Relaxed structures: CaGe2O5

The amount of C in CaGe2O5 was varied, by putting it in place of one O atom (site 4 of 5) in cells of 32 and 16 atoms. In each cell the atoms and the lattice relaxed.

CaGe2O5 (P-1), relaxed in r2SCAN+D3(BJ)-ATM:
{"group": "P-1", "cell": {"a": 5.4, "b": 5.53, "c": 6.862, "alpha": 105.33, "beta": 101.61, "gamma": 106.9}, "sites": [["Ca", "2i", 0.3405, 0.6817, 0.228], ["Ge", "1a", 0, 0, 0], ["Ge", "1b", 0, 0, 0.5], ["Ge", "2i", 0.3109, 0.68, 0.7406], ["O", "2i", 0.0678, 0.9288, 0.2451], ["O", "2i", 0.0754, 0.6835, 0.8827], ["O", "2i", 0.2618, 0.3563, 0.5805], ["O", "2i", 0.2997, 0.8854, 0.5873], ["O", "2i", 0.3798, 0.2332, 0.0638]]}

CaGe2O5 (P-1), relaxed in r2SCAN0:
{"group": "P-1", "cell": {"a": 5.393, "b": 5.492, "c": 6.843, "alpha": 105.04, "beta": 102.15, "gamma": 106.65}, "sites": [["Ca", "2i", 0.337, 0.6803, 0.2331], ["Ge", "1a", 0, 0, 0], ["Ge", "1b", 0, 0, 0.5], ["Ge", "2i", 0.3116, 0.6813, 0.7431], ["O", "2i", 0.0667, 0.9321, 0.2466], ["O", "2i", 0.0816, 0.6874, 0.8865], ["O", "2i", 0.2566, 0.3578, 0.5823], ["O", "2i", 0.2991, 0.8875, 0.5906], ["O", "2i", 0.376, 0.234, 0.0681]]}

C substituting for O (site 4 of 5) in CaGe2O5 (P-1), 5% C, spin-polarized, relaxed in HSE06:
32
Lattice="3.7729 5.3665 -0.0248 2.9912 -3.0195 -6.3268 -4.0086 2.3968 -6.4239" pbc="T T T"
Ge -1.006 -0.609 -12.739
O 2.878 3.825 -11.187
O 1.307 1.886 -10.185
Ge 2.044 3.55 -9.577
O 3.722 2.689 -9.041
O -0.963 -0.224 -8.9
Ge -1.398 1.194 -7.978
Ge 3.929 1.278 -8.042
O 1.166 3.262 -7.982
Ca 0.973 -0.821 -7.758
Ca -0.621 4.707 -7.826
O 2.448 0.955 -7.162
O 0.856 6.325 -7.115
O 5.163 1.285 -6.77
O -0.174 1.207 -6.722
Ge 1.371 2.366 -6.403
O 2.986 3.433 -6.014
O -2.414 3.468 -6.014
O 0.297 3.791 -5.663
O 1.931 -1.593 -5.57
Ca 3.458 0.182 -5.076
Ca 1.771 5.525 -4.954
O 1.55 1.479 -4.841
Ge -1.176 3.496 -4.756
Ge 4.2 3.479 -4.724
O 3.699 4.877 -3.809
O 4.388 2.048 -3.714
O -0.975 2.074 -3.749
Ge 0.694 1.239 -3.224
C 2.309 0.283 -2.635
O 1.431 2.921 -2.649
O -0.145 0.931 -1.569

C substituting for O (site 4 of 5) in CaGe2O5 (P-1), 5% C, spin-polarized, relaxed in PBEsol:
32
Lattice="3.7362 5.3533 -0.0191 2.9764 -3.0289 -6.3179 -4.0202 2.4197 -6.437" pbc="T T T"
Ge -1.032 -0.599 -12.745
O 2.846 3.804 -11.192
O 1.229 1.881 -10.165
Ge 1.995 3.549 -9.577
O 3.69 2.696 -9.051
O -0.95 -0.205 -8.924
Ge -1.416 1.223 -8.004
Ge 3.891 1.272 -8.047
O 1.101 3.281 -7.976
Ca -0.688 4.7 -7.802
Ca 0.929 -0.827 -7.73
O 2.394 0.933 -7.176
O 0.787 6.315 -7.137
O -0.223 1.204 -6.69
O 5.101 1.258 -6.726
Ge 1.338 2.366 -6.402
O -2.406 3.497 -6.064
O 2.968 3.442 -6.045
O 0.292 3.815 -5.645
O 1.938 -1.583 -5.546
Ca 3.448 0.174 -5.085
Ca 1.755 5.539 -4.982
O 1.551 1.461 -4.844
Ge -1.198 3.503 -4.75
Ge 4.153 3.46 -4.703
O 3.625 4.855 -3.776
O 4.332 2.013 -3.692
O -1.005 2.069 -3.737
Ge 0.685 1.238 -3.218
C 2.309 0.291 -2.65
O 1.446 2.927 -2.669
O -0.174 0.954 -1.563

C substituting for O (site 4 of 5) in CaGe2O5 (P-1), 5% C, spin-polarized, relaxed in r2SCAN:
32
Lattice="3.7494 5.3536 -0.0152 2.9756 -3.0257 -6.3134 -4.0217 2.4063 -6.4285" pbc="T T T"
Ge -1.034 -0.607 -12.731
O 2.835 3.802 -11.179
O 1.256 1.874 -10.153
Ge 2.005 3.542 -9.564
O 3.69 2.686 -9.033
O -0.97 -0.214 -8.915
Ge -1.415 1.205 -7.991
Ge 3.897 1.269 -8.038
O 1.131 3.269 -7.964
Ca -0.672 4.695 -7.8
Ca 0.937 -0.828 -7.732
O 2.41 0.944 -7.164
O 0.808 6.317 -7.125
O -0.213 1.204 -6.703
O 5.117 1.27 -6.742
Ge 1.344 2.361 -6.393
O 2.967 3.431 -6.011
O -2.416 3.476 -6.029
O 0.284 3.794 -5.641
O 1.926 -1.594 -5.543
Ca 3.449 0.175 -5.076
Ca 1.759 5.525 -4.965
O 1.533 1.462 -4.839
Ge -1.195 3.494 -4.741
Ge 4.164 3.463 -4.695
O 3.654 4.856 -3.772
O 4.352 2.024 -3.692
O -0.995 2.068 -3.737
Ge 0.686 1.234 -3.214
O 1.429 2.923 -2.664
C 2.307 0.284 -2.641
O -0.153 0.947 -1.56

C substituting for O (site 4 of 5) in CaGe2O5 (P-1), 5% C, spin-polarized, relaxed in r2SCAN+D3(BJ)-ATM:
32
Lattice="3.7298 5.3368 -0.0121 2.9622 -3.0213 -6.296 -4.0186 2.4076 -6.4202" pbc="T T T"
Ge -1.044 -0.601 -12.706
O 2.808 3.788 -11.157
O 1.23 1.868 -10.123
Ge 1.982 3.533 -9.542
O 3.666 2.679 -9.015
O -0.97 -0.207 -8.906
Ge -1.418 1.207 -7.982
Ge 3.875 1.264 -8.023
O 1.113 3.266 -7.943
Ca -0.692 4.682 -7.777
Ca 0.921 -0.827 -7.708
O 2.388 0.939 -7.153
O 0.785 6.303 -7.118
O -0.227 1.203 -6.684
O 5.086 1.262 -6.719
Ge 1.329 2.356 -6.378
O 2.951 3.422 -6
O -2.412 3.474 -6.026
O 0.278 3.788 -5.622
O 1.92 -1.59 -5.522
Ca 3.435 0.173 -5.067
Ca 1.745 5.516 -4.962
O 1.521 1.453 -4.83
Ge -1.203 3.488 -4.728
Ge 4.138 3.45 -4.676
O 3.624 4.84 -3.753
O 4.327 2.013 -3.675
O -1.001 2.064 -3.726
Ge 0.679 1.23 -3.207
O 1.425 2.917 -2.666
C 2.3 0.283 -2.637
O -0.156 0.951 -1.554

C substituting for O (site 4 of 5) in CaGe2O5 (P-1), 5% C, spin-polarized, relaxed in r2SCAN0:
32
Lattice="3.7284 5.3206 -0.0171 2.9561 -3.0027 -6.2748 -3.9942 2.3903 -6.3898" pbc="T T T"
Ge -1.027 -0.599 -12.655
O 2.808 3.795 -11.111
O 1.265 1.871 -10.103
Ge 1.995 3.522 -9.507
O 3.661 2.666 -8.977
O -0.975 -0.217 -8.849
Ge 3.875 1.266 -7.988
Ge -1.403 1.192 -7.934
O 1.137 3.239 -7.919
Ca -0.657 4.667 -7.757
Ca 0.941 -0.82 -7.691
O 2.402 0.95 -7.117
O 0.811 6.286 -7.08
O -0.203 1.206 -6.67
O 5.093 1.278 -6.715
Ge 1.339 2.349 -6.354
O -2.404 3.444 -5.982
O 2.945 3.399 -5.964
O 0.279 3.763 -5.612
O 1.908 -1.588 -5.515
Ca 3.421 0.178 -5.043
Ca 1.742 5.493 -4.931
O 1.513 1.464 -4.809
Ge 4.14 3.445 -4.671
Ge -1.187 3.473 -4.717
O 3.645 4.835 -3.764
O 4.335 2.024 -3.673
O -0.981 2.063 -3.72
Ge 0.679 1.228 -3.198
C 2.292 0.274 -2.624
O 1.408 2.899 -2.637
O -0.14 0.932 -1.554

C substituting for O (site 4 of 5) in CaGe2O5 (P-1), 10% C, spin-polarized, relaxed in HSE06:
16
Lattice="5.3498 -0.0576 0.0752 -1.6347 5.4602 -0.1015 -1.3086 -2.423 6.4498" pbc="T T T"
O 1.623 1.049 0.372
O 4.3 1.389 0.832
Ca 0.439 3.248 1.252
O -1.468 4.583 1.471
Ge 2.797 1.097 1.711
O 2.249 2.535 2.54
O 3.016 -0.321 2.745
Ge 4.677 -1.231 3.27
C -0.694 3.298 3.653
O 0.115 0.405 3.902
Ge -0.34 1.846 4.763
O 3.812 -1.585 4.922
Ca 2.033 -0.173 5.13
O -1.867 1.59 5.632
O 0.842 1.848 6.076
Ge -1.301 -2.413 6.443

C substituting for O (site 4 of 5) in CaGe2O5 (P-1), 10% C, spin-polarized, relaxed in PBEsol:
16
Lattice="5.332 -0.0782 0.0835 -1.6503 5.4662 -0.1047 -1.285 -2.4186 6.4509" pbc="T T T"
O 1.633 1.059 0.339
O 4.3 1.387 0.854
Ca 0.442 3.247 1.24
O -1.451 4.574 1.467
Ge 2.782 1.077 1.725
O 2.205 2.51 2.568
O 2.992 -0.358 2.76
Ge 4.674 -1.252 3.283
C -0.683 3.323 3.641
O 0.147 0.417 3.886
Ge -0.333 1.866 4.749
O 3.786 -1.585 4.933
Ca 2.011 -0.188 5.154
O -1.873 1.583 5.618
O 0.826 1.833 6.107
Ge -1.277 -2.412 6.442

C substituting for O (site 4 of 5) in CaGe2O5 (P-1), 10% C, spin-polarized, relaxed in r2SCAN:
16
Lattice="5.3411 -0.069 0.0842 -1.6438 5.4604 -0.1038 -1.2903 -2.4184 6.4418" pbc="T T T"
O 1.626 1.052 0.366
O 4.297 1.382 0.852
Ca 0.445 3.244 1.242
O -1.469 4.571 1.462
Ge 2.789 1.085 1.725
O 2.232 2.518 2.563
O 3.007 -0.341 2.754
Ge 4.682 -1.244 3.279
C -0.683 3.311 3.644
O 0.13 0.415 3.878
Ge -0.331 1.855 4.745
O 3.815 -1.578 4.931
Ca 2.024 -0.18 5.139
O -1.863 1.592 5.611
O 0.838 1.843 6.079
Ge -1.283 -2.41 6.435

C substituting for O (site 4 of 5) in CaGe2O5 (P-1), 10% C, spin-polarized, relaxed in r2SCAN+D3(BJ)-ATM:
16
Lattice="5.3239 -0.075 0.0895 -1.6449 5.4493 -0.1074 -1.2767 -2.4135 6.4275" pbc="T T T"
O 1.625 1.048 0.362
O 4.287 1.375 0.861
Ca 0.444 3.236 1.234
O -1.468 4.558 1.453
Ge 2.778 1.078 1.729
O 2.216 2.507 2.566
O 2.997 -0.347 2.755
Ge 4.671 -1.249 3.277
C -0.677 3.303 3.628
O 0.14 0.415 3.861
Ge -0.324 1.851 4.728
O 3.809 -1.577 4.928
Ca 2.018 -0.187 5.136
O -1.857 1.587 5.59
O 0.836 1.836 6.069
Ge -1.269 -2.405 6.42

C substituting for O (site 4 of 5) in CaGe2O5 (P-1), 10% C, spin-polarized, relaxed in r2SCAN0:
16
Lattice="5.3072 -0.0668 0.0867 -1.6316 5.4244 -0.1076 -1.2793 -2.4072 6.403" pbc="T T T"
O 1.614 1.033 0.375
O 4.267 1.367 0.845
Ca 0.438 3.227 1.233
O -1.472 4.55 1.45
Ge 2.772 1.081 1.714
O 2.23 2.51 2.536
O 2.997 -0.327 2.737
Ge 4.649 -1.237 3.259
C -0.676 3.276 3.618
O 0.12 0.401 3.864
Ge -0.325 1.832 4.72
O 3.805 -1.58 4.902
Ca 2.02 -0.183 5.107
O -1.845 1.585 5.577
O 0.84 1.836 6.033
Ge -1.272 -2.397 6.396
